Relaxed structures: Y2NiZn

In Y2NiZn, every Zn atom was replaced by Cu, Cd or In. Each began in the structure of Y2NiZn, and the atoms and the lattice relaxed within its symmetry.

Y2NiCu (P21/m), relaxed in PBEsol (VASP):
{"group": "P2_1/m", "cell": {"a": 5.379, "b": 4.301, "c": 7.366, "beta": 110.14}, "sites": [["Cu", "2e", 0.3548, 0.25, 0.7147], ["Ni", "2e", 0.3605, 0.25, 0.2153], ["Y", "2e", 0.2175, 0.75, 0.9327], ["Y", "2e", 0.2252, 0.75, 0.428]]}

Y2NiCd (P21/m), relaxed in PBEsol (VASP):
{"group": "P2_1/m", "cell": {"a": 6.06, "b": 4.502, "c": 7.04, "beta": 111.44}, "sites": [["Cd", "2e", 0.3954, 0.25, 0.7052], ["Ni", "2e", 0.1514, 0.75, 0.799], ["Y", "2e", 0.1516, 0.75, 0.4104], ["Y", "2e", 0.2592, 0.25, 0.0763]]}

Y2NiIn (P21/m), relaxed in PBEsol (VASP):
{"group": "P2_1/m", "cell": {"a": 6.083, "b": 4.749, "c": 6.682, "beta": 113.21}, "sites": [["In", "2e", 0.4091, 0.25, 0.7338], ["Ni", "2e", 0.204, 0.75, 0.8435], ["Y", "2e", 0.1553, 0.75, 0.4273], ["Y", "2e", 0.2409, 0.25, 0.1059]]}

Y2NiCd (P21/m), held on the lattice of Y2NiZn, relaxed in r2SCAN (VASP):
{"group": "P2_1/m", "cell": {"a": 5.824, "b": 4.394, "c": 7.311, "beta": 112.56}, "sites": [["Cd", "2e", 0.3965, 0.25, 0.7166], ["Ni", "2e", 0.1547, 0.75, 0.797], ["Y", "2e", 0.1657, 0.75, 0.4163], ["Y", "2e", 0.2534, 0.25, 0.0696]]}

Y2NiCd (P21/m), held on the lattice of Y2NiZn, relaxed in PBEsol (VASP):
{"group": "P2_1/m", "cell": {"a": 5.714, "b": 4.363, "c": 7.211, "beta": 112.4}, "sites": [["Cd", "2e", 0.3979, 0.25, 0.719], ["Ni", "2e", 0.1577, 0.75, 0.7983], ["Y", "2e", 0.1664, 0.75, 0.4172], ["Y", "2e", 0.2511, 0.25, 0.0721]]}
